Relaxed structures: V13Cr3

One point defect at a time was put into V13Cr3: V vacancy (site 5 of 7); V-on-Cr antisite (next to 1 Cr and 7 V); H interstitial. The perfect cell has 32 atoms. Its lattice was held, and the atoms relaxed.

V13Cr3 (Amm2), relaxed in r2SCAN:
{"group": "Amm2", "cell": {"a": 5.898, "b": 8.126, "c": 8.575}, "sites": [["Cr", "2b", 0.5, 0, 0.5018], ["Cr", "4c", 0.2517, 0, 0.752], ["V", "2a", 0, 0, 0.0018], ["V", "2a", 0, 0, 0.5044], ["V", "2b", 0.5, 0, 0.0003], ["V", "4c", 0.2522, 0, 0.2522], ["V", "4d", 0, 0.2408, 0.7526], ["V", "4e", 0.5, 0.2406, 0.7515], ["V", "8f", 0.2534, 0.2447, 0.5018]]}

V13Cr3 (Amm2), relaxed in PBEsol:
{"group": "Amm2", "cell": {"a": 5.855, "b": 8.199, "c": 8.368}, "sites": [["Cr", "2b", 0.5, 0, 0.5031], ["Cr", "4c", 0.2516, 0, 0.7514], ["V", "2a", 0, 0, 0.0002], ["V", "2a", 0, 0, 0.5054], ["V", "2b", 0.5, 0, 0.9989], ["V", "4c", 0.2523, 0, 0.2531], ["V", "4d", 0, 0.2435, 0.7526], ["V", "4e", 0.5, 0.2433, 0.7516], ["V", "8f", 0.2526, 0.2462, 0.5018]]}

V13Cr3 (Amm2), relaxed in r2SCAN+rVV10:
{"group": "Amm2", "cell": {"a": 5.883, "b": 8.114, "c": 8.544}, "sites": [["Cr", "2b", 0.5, 0, 0.5019], ["Cr", "4c", 0.2517, 0, 0.752], ["V", "2a", 0, 0, 0.0017], ["V", "2a", 0, 0, 0.5044], ["V", "2b", 0.5, 0, 0.0002], ["V", "4c", 0.2522, 0, 0.2522], ["V", "4d", 0, 0.241, 0.7526], ["V", "4e", 0.5, 0.2408, 0.7516], ["V", "8f", 0.2533, 0.2448, 0.5018]]}

A neutral V vacancy (site 5 of 7) in V13Cr3 (Amm2), 32-atom cell, relaxed in r2SCAN:
31
Lattice="0 -8.126 0 5.8976 -4.063 4.2875 -5.8976 4.063 4.2875" pbc="T T T"
V 0 -8.103 0.04
V 0 -4.127 0.109
V 1.546 -8.186 2.175
V 0 -6.079 2.16
V -2.881 -6.019 2.159
V 2.881 -6.019 2.159
Cr -1.497 -4.051 2.154
Cr 1.497 -4.051 2.154
V -2.961 -2.081 2.159
V 0 -2.12 2.165
V 2.961 -2.081 2.159
V -1.546 -0.06 2.175
V 4.45 -6.133 4.216
V 0 -4.134 4.201
V -4.45 1.993 4.216
V 4.386 -10.128 4.266
V 0 -8.111 4.317
Cr 2.967 -8.115 4.308
V -1.513 -6.153 4.338
V 1.513 -6.153 4.338
V -2.914 -4.051 4.288
V 2.914 -4.051 4.288
V -4.386 -2.002 4.266
Cr -2.967 0.011 4.308
V -1.441 -1.988 4.39
V 1.441 -1.988 4.39
V -1.371 -3.925 6.433
V 1.371 -3.925 6.433
Cr 1.446 -8.152 6.466
V 0 -6.156 6.453
Cr -1.446 -0.026 6.466

A neutral V vacancy (site 5 of 7) in V13Cr3 (Amm2), 32-atom cell, relaxed in PBEsol:
31
Lattice="0 -8.1991 0 5.8551 -4.0996 4.1839 -5.8551 4.0996 4.1839" pbc="T T T"
V 0 -8.173 0.013
V 0 -4.163 0.108
V 1.521 -8.259 2.128
V -2.875 -6.095 2.107
V 0 -6.147 2.111
V 2.875 -6.095 2.107
Cr -1.483 -4.085 2.098
Cr 1.483 -4.085 2.098
V -2.92 -2.08 2.106
V 0 -2.12 2.112
V 2.92 -2.08 2.106
V -1.521 -0.06 2.128
V 4.44 -6.177 4.096
V 0 -4.168 4.103
V -4.44 2.022 4.096
V 4.347 -10.225 4.166
V 0 -8.183 4.232
Cr 2.942 -8.191 4.215
V -1.509 -6.191 4.232
V 1.509 -6.191 4.232
V -2.904 -4.091 4.17
V 2.904 -4.091 4.17
V -4.347 -2.026 4.166
Cr -2.942 0.008 4.215
V -1.412 -2.023 4.301
V 1.412 -2.023 4.301
Cr 1.448 -8.214 6.298
V 0 -6.176 6.296
V -1.383 -3.995 6.29
V 1.383 -3.995 6.29
Cr -1.448 -0.015 6.298

A neutral V vacancy (site 5 of 7) in V13Cr3 (Amm2), 32-atom cell, relaxed in r2SCAN+rVV10:
31
Lattice="0 -8.114 0 5.8831 -4.057 4.2722 -5.8831 4.057 4.2722" pbc="T T T"
V 0 -8.091 0.039
V 0 -4.121 0.11
Cr -1.494 -4.044 2.147
Cr 1.494 -4.044 2.147
V 1.542 -8.174 2.167
V 0 -6.073 2.153
V -2.874 -6.012 2.151
V 2.874 -6.012 2.151
V -2.953 -2.075 2.151
V 0 -2.114 2.157
V 2.953 -2.075 2.151
V -1.542 -0.06 2.167
V 4.375 -10.114 4.25
V 4.442 -6.122 4.198
V 0 -4.127 4.186
V -4.375 -2 4.25
V -4.442 1.992 4.198
V 0 -8.1 4.301
Cr 2.96 -8.103 4.294
V -1.51 -6.143 4.325
V 1.51 -6.143 4.325
V -2.908 -4.045 4.271
V 2.908 -4.045 4.271
Cr -2.96 0.011 4.294
V -1.435 -1.986 4.377
V 1.435 -1.986 4.377
Cr 1.441 -8.145 6.442
V 0 -6.144 6.43
V -1.367 -3.917 6.412
V 1.367 -3.917 6.412
Cr -1.441 -0.031 6.442

A neutral V-on-Cr antisite (next to 1 Cr and 7 V) in V13Cr3 (Amm2), 32-atom cell, relaxed in r2SCAN:
32
Lattice="0 -8.126 0 5.8976 -4.063 4.2875 -5.8976 4.063 4.2875" pbc="T T T"
V -0.014 0 0.026
V 0.008 -4.063 0.055
V 1.488 -8.126 2.161
V -2.911 -6.051 2.16
V 0.014 -6.025 2.167
V 2.934 -6.016 2.156
Cr -1.478 -4.063 2.167
Cr 1.482 -4.063 2.162
V -2.911 -2.075 2.16
V 0.014 -2.101 2.167
V 2.934 -2.11 2.156
V -1.498 0 2.153
V 4.402 -10.113 4.307
Cr 2.962 -8.126 4.289
V 1.494 -6.151 4.314
V -1.494 -6.138 4.303
V 4.402 -6.139 4.307
V -2.919 -4.063 4.314
V 0.007 -4.063 4.294
V 2.939 -4.063 4.272
V -4.404 -2 4.291
V -1.494 -1.988 4.303
V 1.494 -1.975 4.314
Cr -2.958 0 4.314
V -0.028 0 4.297
V -4.404 2 4.291
V 1.497 -8.126 6.439
V 1.482 -4.063 6.447
Cr -1.485 0 6.448
V -0.036 -6.145 6.451
V -1.485 -4.063 6.464
V -0.036 -1.981 6.451

A neutral V-on-Cr antisite (next to 1 Cr and 7 V) in V13Cr3 (Amm2), 32-atom cell, relaxed in PBEsol:
32
Lattice="0 -8.1991 0 5.8551 -4.0996 4.1839 -5.8551 4.0996 4.1839" pbc="T T T"
V -0.016 0 0.012
V 0.007 -4.1 0.057
V 1.476 -8.199 2.117
V -2.901 -6.124 2.108
V 0.01 -6.098 2.113
V 2.917 -6.092 2.105
Cr -1.468 -4.1 2.106
Cr 1.472 -4.1 2.104
V -2.901 -2.075 2.108
V 0.01 -2.101 2.113
V 2.917 -2.107 2.105
V -1.479 0 2.114
V 4.374 -10.219 4.202
Cr 2.94 -8.199 4.197
V -1.477 -6.178 4.2
V 1.478 -6.188 4.206
V 4.374 -6.18 4.202
V -2.901 -4.1 4.195
V 0.007 -4.1 4.18
V 2.92 -4.1 4.164
V -4.376 -2.028 4.19
V -1.477 -2.021 4.2
V 1.478 -2.011 4.206
Cr -2.936 0 4.218
V -0.025 0 4.206
V -4.376 2.028 4.19
V 1.483 -8.199 6.276
V -0.026 -6.18 6.297
V -1.481 -4.1 6.312
V 1.474 -4.1 6.301
V -0.026 -2.019 6.297
Cr -1.473 0 6.286

A neutral V-on-Cr antisite (next to 1 Cr and 7 V) in V13Cr3 (Amm2), 32-atom cell, relaxed in r2SCAN+rVV10:
32
Lattice="0 -8.114 0 5.8831 -4.057 4.2722 -5.8831 4.057 4.2722" pbc="T T T"
V -0.015 0 0.025
V 0.008 -4.057 0.055
V 2.927 -6.009 2.149
V 2.927 -2.105 2.149
V -1.495 0 2.146
V 1.484 -8.114 2.154
V -2.905 -6.043 2.152
V 0.014 -6.017 2.16
Cr -1.475 -4.057 2.159
Cr 1.479 -4.057 2.154
V -2.905 -2.071 2.152
V 0.014 -2.097 2.16
V 4.392 -10.099 4.291
Cr 2.955 -8.114 4.275
V -1.489 -6.128 4.288
V 1.49 -6.141 4.298
V 4.392 -6.129 4.291
V -2.911 -4.057 4.298
V 0.007 -4.057 4.278
V 2.932 -4.057 4.257
V -4.393 -1.998 4.275
V -1.489 -1.986 4.288
V 1.49 -1.973 4.298
Cr -2.951 0 4.3
V -0.028 0 4.282
V -4.393 1.998 4.275
V 1.493 -8.114 6.416
V -0.035 -6.134 6.428
V -1.482 -4.057 6.441
V 1.479 -4.057 6.425
V -0.035 -1.98 6.428
Cr -1.481 0 6.425

A neutral H interstitial in V13Cr3 (Amm2), 32-atom cell, relaxed in r2SCAN:
33
Lattice="0 -8.126 0 5.8976 -4.063 4.2875 -5.8976 4.063 4.2875" pbc="T T T"
V 0 -4.063 0.025
H 0 -7.617 1.608
V 1.556 -8.153 2.206
V -2.96 -6.023 2.158
V 0 -5.952 2.176
V 2.96 -6.023 2.158
Cr -1.484 -4.058 2.159
Cr 1.484 -4.058 2.159
V -2.959 -2.104 2.158
V 0 -2.123 2.167
V 2.959 -2.104 2.158
V -1.556 -0.027 2.206
V 4.386 -10.096 4.29
Cr 2.946 -8.131 4.305
V -1.486 -6.123 4.307
V 1.486 -6.123 4.307
V 4.403 -6.14 4.3
V -2.944 -4.065 4.294
V 0 -4.061 4.302
V 2.944 -4.065 4.294
V -4.386 -1.97 4.29
V -1.486 -2 4.307
V 1.486 -2 4.307
Cr -2.946 -0.005 4.305
V -4.403 1.986 4.3
V 0 -0.003 4.356
Cr 1.481 -8.131 6.445
V 0 -6.151 6.447
V -1.479 -4.062 6.442
V 1.479 -4.062 6.442
Cr -1.481 -0.005 6.445
V 0 -1.968 6.452
V 0 -0.011 8.515

A neutral H interstitial in V13Cr3 (Amm2), 32-atom cell, relaxed in PBEsol:
33
Lattice="0 -8.1991 0 5.8551 -4.0996 4.1839 -5.8551 4.0996 4.1839" pbc="T T T"
V 0 -4.097 0.032
H 0 -7.678 1.577
V -2.936 -6.1 2.108
V 2.936 -6.1 2.108
V 0 -6.021 2.124
Cr -1.472 -4.093 2.102
Cr 1.472 -4.093 2.102
V -2.933 -2.105 2.108
V 0 -2.122 2.113
V 2.933 -2.105 2.108
V 1.546 -8.228 2.157
V -1.546 -0.029 2.157
V 4.361 -10.203 4.188
Cr 2.929 -8.204 4.213
V -1.475 -6.166 4.204
V 1.475 -6.166 4.204
V 4.377 -6.185 4.192
V -2.919 -4.102 4.178
V 0 -4.095 4.191
V 2.919 -4.102 4.178
V -4.361 -2.004 4.188
V -1.471 -2.031 4.206
V 1.471 -2.031 4.206
Cr -2.929 -0.005 4.213
V -4.377 2.014 4.192
V 0 0 4.252
Cr 1.472 -8.201 6.282
V 0 -6.183 6.291
V -1.467 -4.099 6.296
V 1.467 -4.099 6.296
V 0 -2.009 6.294
Cr -1.472 -0.002 6.282
V 0 -0.011 8.289

A neutral H interstitial in V13Cr3 (Amm2), 32-atom cell, relaxed in r2SCAN+rVV10:
33
Lattice="0 -8.114 0 5.8831 -4.057 4.2722 -5.8831 4.057 4.2722" pbc="T T T"
V 0 -4.057 0.025
H 0 -7.603 1.602
V 1.552 -8.141 2.198
V -2.953 -6.015 2.151
V 2.953 -6.015 2.151
V 0 -5.944 2.169
Cr -1.481 -4.051 2.151
Cr 1.481 -4.051 2.151
V -2.952 -2.1 2.151
V 0 -2.117 2.159
V 2.952 -2.1 2.151
V -1.552 -0.027 2.198
V 4.376 -10.083 4.276
Cr 2.939 -8.119 4.291
V -1.482 -6.113 4.292
V 1.482 -6.113 4.292
V 4.393 -6.13 4.284
V -2.936 -4.06 4.277
V 0 -4.054 4.287
V 2.936 -4.06 4.277
V -4.376 -1.969 4.276
V -1.482 -1.997 4.292
V 1.482 -1.997 4.292
Cr -2.939 -0.005 4.291
V 0 -0.004 4.339
V -4.393 1.984 4.284
Cr 1.478 -8.119 6.421
V 0 -6.141 6.424
V -1.476 -4.056 6.42
V 1.476 -4.056 6.42
V 0 -1.967 6.429
Cr -1.478 -0.005 6.421
V 0 -0.012 8.483
